Orthorhombic MnNi6Co from first principles

This crystal was derived from MnFe6Co (Amm2; itself made from Fe by substitution) by replacing Fe by Ni.

Method
The geometry is from PBEsol (420 eV cutoff) under symmetry constraints. Single-point runs followed with r2SCAN+rVV10. Values from the machine-learned potential SevenNet-l3i5 follow a separate relaxation.

Computing times, on virtual CPUs of a shared Intel Xeon (Granite Rapids) server
Method | k-points | One run
PBEsol | 9×8×8 | 2.1 min on 8 CPUs
r2SCAN+rVV10 | 9×8×8 | 4.5 min on 4 CPUs
SevenNet-l3i5 | n/a | under 1 s on 1 CPU
One run is the wall time to compute the 8-atom cell from scratch, at fixed geometry with those k-points, plus any analysis of its bands, orbitals and charges, which differs between methods.

The cell's proportions changed by 42% as it relaxed. The density of states is a broadened average over interpolated bands, and can be 20% or more from the value at the Fermi level itself. The formation energy's elemental references include antiferromagnetic fcc Mn. Bulk MnNi6Co (MnNi6Co) was computed with parallel spins. At its relaxed geometry under PBEsol, the lower of two antiparallel starts ends within 15 meV per magnetic atom, so the true order is left open.

Structure
The crystal is orthorhombic (Amm2). Its primitive cell in POSCAR format:
MnNi6Co
1.0
3.4831 0 0
0 -3.4948 -3.4888
0 3.4948 -3.4888
Mn Ni Co
1 6 1
Direct
0 0.5035 0.5035
0 0.4989 0.0044
0.5 0.7497 0.2482
0.5 0.753 0.753
0 0.0044 0.4989
0 0.0014 0.0014
0.5 0.2482 0.7497
0.5 0.2408 0.2408

Properties
Property | PBEsol | SevenNet-l3i5 | r2SCAN+rVV10
Formation energy (eV/atom) | −0.007 | −0.037 | n/a
Spin moment per atom (μB) | 1.05 | n/a | 1.20
Volume per atom (Å³) | 10.62 | 10.91 | n/a
Bulk modulus (GPa) | n/a | 178 | n/a
Density of states within 0.4 eV of E_F (states/eV per atom) | 1.35 | n/a | 0.93

It has no band gap in PBEsol, and the states at the Fermi level are mainly Ni d.

Stability
At 0 K, SevenNet-l3i5 finds no imaginary vibration in a supercell of 64 atoms.